Relaxed structures: La2PbTiO6

In La2PbTiO6, every Pb atom was replaced by Ca or Ge. Each began in the structure of La2PbTiO6, and the atoms and the lattice relaxed within its symmetry.

La2PbTiO6 (R-3), relaxed in MS0 (VASP):
{"group": "R-3", "cell": {"a": 6.081, "c": 14.094}, "sites": [["La", "6c", 0, 0, 0.2292], ["O", "18f", 0.0131, 0.7449, 0.0841], ["Pb", "3b", 0, 0, 0.5], ["Ti", "3a", 0, 0, 0]]}

La2CaTiO6 (R-3), relaxed in MS0 (VASP):
{"group": "R-3", "cell": {"a": 5.869, "c": 13.85}, "sites": [["Ca", "3b", 0, 0, 0.5], ["La", "6c", 0, 0, 0.2381], ["O", "18f", 0.0404, 0.6233, 0.7499], ["Ti", "3a", 0, 0, 0]]}

La2GeTiO6 (R-3), unstable to distortion according to a learned potential, relaxed in PBEsol (VASP):
{"group": "R-3", "cell": {"a": 5.83, "c": 13.415}, "sites": [["Ge", "3b", 0, 0, 0.5], ["La", "6c", 0, 0, 0.2425], ["O", "18f", 0.0374, 0.6176, 0.7513], ["Ti", "3a", 0, 0, 0]]}

La2GeTiO6 (R-3), unstable to distortion according to a learned potential, relaxed in r2SCAN (VASP):
{"group": "R-3", "cell": {"a": 5.856, "c": 13.543}, "sites": [["Ge", "3b", 0, 0, 0.5], ["La", "6c", 0, 0, 0.2432], ["O", "18f", 0.0368, 0.6162, 0.7505], ["Ti", "3a", 0, 0, 0]]}

La2GeTiO6 (R-3), unstable to distortion according to a learned potential, relaxed in MS0 (VASP):
{"group": "R-3", "cell": {"a": 5.853, "c": 13.64}, "sites": [["Ge", "3b", 0, 0, 0.5], ["La", "6c", 0, 0, 0.2418], ["O", "18f", 0.038, 0.6202, 0.7504], ["Ti", "3a", 0, 0, 0]]}

La2CaTiO6 (R-3), held on the lattice of La2PbTiO6, relaxed in HSE06 (VASP):
{"group": "R-3", "cell": {"a": 6.073, "c": 14.036}, "sites": [["Ca", "3b", 0, 0, 0.5], ["La", "6c", 0, 0, 0.2278], ["O", "18f", 0.036, 0.7552, 0.0855], ["Ti", "3a", 0, 0, 0]]}

La2CaTiO6 (R-3), held on the lattice of La2PbTiO6, relaxed in PBEsol (VASP):
{"group": "R-3", "cell": {"a": 6.06, "c": 13.896}, "sites": [["Ca", "3b", 0, 0, 0.5], ["La", "6c", 0, 0, 0.2287], ["O", "18f", 0.0367, 0.7544, 0.0862], ["Ti", "3a", 0, 0, 0]]}

La2CaTiO6 (R-3), held on the lattice of La2PbTiO6, relaxed in r2SCAN (VASP):
{"group": "R-3", "cell": {"a": 6.089, "c": 13.988}, "sites": [["Ca", "3b", 0, 0, 0.5], ["La", "6c", 0, 0, 0.2302], ["O", "18f", 0.0381, 0.7548, 0.0854], ["Ti", "3a", 0, 0, 0]]}

La2CaTiO6 (R-3), held on the lattice of La2PbTiO6, relaxed in MS0 (VASP):
{"group": "R-3", "cell": {"a": 6.081, "c": 14.093}, "sites": [["Ca", "3b", 0, 0, 0.5], ["La", "6c", 0, 0, 0.2286], ["O", "18f", 0.0337, 0.7522, 0.0856], ["Ti", "3a", 0, 0, 0]]}
